Relaxed structures: CsPbCl2Br

Biaxial strain was applied to CsPbCl2Br in the (100) plane. Positive strain is tensile. The atoms and the rest of the lattice relaxed, so that the only stress is the imposed one.

CsPbCl2Br (P4/mmm), unstable to distortion according to a learned potential, relaxed in PBE (Quantum ESPRESSO):
{"group": "P4/mmm", "cell": {"a": 5.735, "c": 6.033}, "sites": [["Br", "1c", 0.5, 0.5, 0], ["Cl", "2e", 0, 0.5, 0.5], ["Cs", "1a", 0, 0, 0], ["Pb", "1d", 0.5, 0.5, 0.5]]}

CsPbCl2Br (P4/mmm), -2.4% biaxial strain in the (100) plane, relaxed in PBE (Quantum ESPRESSO):
{"group": "Pmmm", "cell": {"a": 5.597, "b": 5.782, "c": 5.888}, "sites": [["Br", "1f", 0.5, 0.5, 0], ["Cl", "1d", 0.5, 0, 0.5], ["Cl", "1g", 0, 0.5, 0.5], ["Cs", "1a", 0, 0, 0], ["Pb", "1h", 0.5, 0.5, 0.5]]}

CsPbCl2Br (P4/mmm), -1.2% biaxial strain in the (100) plane, relaxed in PBE (Quantum ESPRESSO):
{"group": "Pmmm", "cell": {"a": 5.666, "b": 5.757, "c": 5.96}, "sites": [["Br", "1f", 0.5, 0.5, 0], ["Cl", "1d", 0.5, 0, 0.5], ["Cl", "1g", 0, 0.5, 0.5], ["Cs", "1a", 0, 0, 0], ["Pb", "1h", 0.5, 0.5, 0.5]]}

CsPbCl2Br (P4/mmm), +1.2% biaxial strain in the (100) plane, relaxed in PBE (Quantum ESPRESSO):
{"group": "Pmmm", "cell": {"a": 5.713, "b": 5.803, "c": 6.105}, "sites": [["Br", "1f", 0.5, 0.5, 0], ["Cl", "1d", 0.5, 0, 0.5], ["Cl", "1g", 0, 0.5, 0.5], ["Cs", "1a", 0, 0, 0], ["Pb", "1h", 0.5, 0.5, 0.5]]}

CsPbCl2Br (P4/mmm), +2.4% biaxial strain in the (100) plane, relaxed in PBE (Quantum ESPRESSO):
{"group": "Pmmm", "cell": {"a": 5.693, "b": 5.872, "c": 6.177}, "sites": [["Br", "1f", 0.5, 0.5, 0], ["Cl", "1d", 0.5, 0, 0.5], ["Cl", "1g", 0, 0.5, 0.5], ["Cs", "1a", 0, 0, 0], ["Pb", "1h", 0.5, 0.5, 0.5]]}

CsPbCl2Br (P4/mmm), +2.4% biaxial strain in the (100) plane, other dimensions held, relaxed in PBE (Quantum ESPRESSO):
{"group": "Pmmm", "cell": {"a": 5.735, "b": 5.872, "c": 6.177}, "sites": [["Br", "1f", 0.5, 0.5, 0], ["Cl", "1d", 0.5, 0, 0.5], ["Cl", "1g", 0, 0.5, 0.5], ["Cs", "1a", 0, 0, 0], ["Pb", "1h", 0.5, 0.5, 0.5]]}
